Relaxed structures: CrVS4

Biaxial strain was applied to CrVS4 in the (001) plane. Positive strain is tensile. Indices refer to the conventional cell of the ordered crystal (P2/m). On the hexagonal axes of the simpler crystal in which V and Cr aren't told apart, (001) is of the type {0001}. The atoms and the rest of the lattice relaxed, so that the only stress is the imposed one.

CrVS4 (P2/m), spin-polarized, relaxed in PBE+D3(BJ) (VASP):
{"group": "P2/m", "cell": {"a": 5.419, "b": 3.198, "c": 5.58, "beta": 90.24}, "sites": [["Cr", "1e", 0.5, 0.5, 0], ["S", "2m", 0.3364, 0, 0.744], ["S", "2n", 0.1676, 0.5, 0.2601], ["V", "1a", 0, 0, 0]]}

CrVS4 (P2/m), -2% biaxial strain in the (001) plane, spin-polarized, relaxed in PBE+D3(BJ) (VASP):
{"group": "P2/m", "cell": {"a": 5.31, "b": 3.134, "c": 5.685, "beta": 90.27}, "sites": [["Cr", "1e", 0.5, 0.5, 0], ["S", "2m", 0.3367, 0, 0.7445], ["S", "2n", 0.1683, 0.5, 0.2595], ["V", "1a", 0, 0, 0]]}

CrVS4 (P2/m), -1% biaxial strain in the (001) plane, spin-polarized, relaxed in PBE+D3(BJ) (VASP):
{"group": "P2/m", "cell": {"a": 5.365, "b": 3.166, "c": 5.632, "beta": 90.24}, "sites": [["Cr", "1e", 0.5, 0.5, 0], ["S", "2m", 0.3367, 0, 0.7442], ["S", "2n", 0.1679, 0.5, 0.2598], ["V", "1a", 0, 0, 0]]}

CrVS4 (P2/m), +1% biaxial strain in the (001) plane, spin-polarized, relaxed in PBE+D3(BJ) (VASP):
{"group": "P2/m", "cell": {"a": 5.473, "b": 3.23, "c": 5.527, "beta": 90.24}, "sites": [["Cr", "1e", 0.5, 0.5, 0], ["S", "2m", 0.3361, 0, 0.7437], ["S", "2n", 0.1672, 0.5, 0.2603], ["V", "1a", 0, 0, 0]]}

CrVS4 (P2/m), +2% biaxial strain in the (001) plane, spin-polarized, relaxed in PBE+D3(BJ) (VASP):
{"group": "P2/m", "cell": {"a": 5.451, "b": 3.262, "c": 5.527, "beta": 90.25}, "sites": [["Cr", "1f", 0, 0.5, 0.5], ["S", "2m", 0.2573, 0, 0.6642], ["S", "2n", 0.2615, 0.5, 0.1668], ["V", "1a", 0, 0, 0]]}

CrVS4 (P2/m), +2% biaxial strain in the (001) plane, other dimensions held, spin-polarized, relaxed in PBE+D3(BJ) (VASP):
{"group": "P2/m", "cell": {"a": 5.527, "b": 3.262, "c": 5.58, "beta": 90.25}, "sites": [["Cr", "1e", 0.5, 0.5, 0], ["S", "2m", 0.3357, 0, 0.7476], ["S", "2n", 0.167, 0.5, 0.2563], ["V", "1a", 0, 0, 0]]}
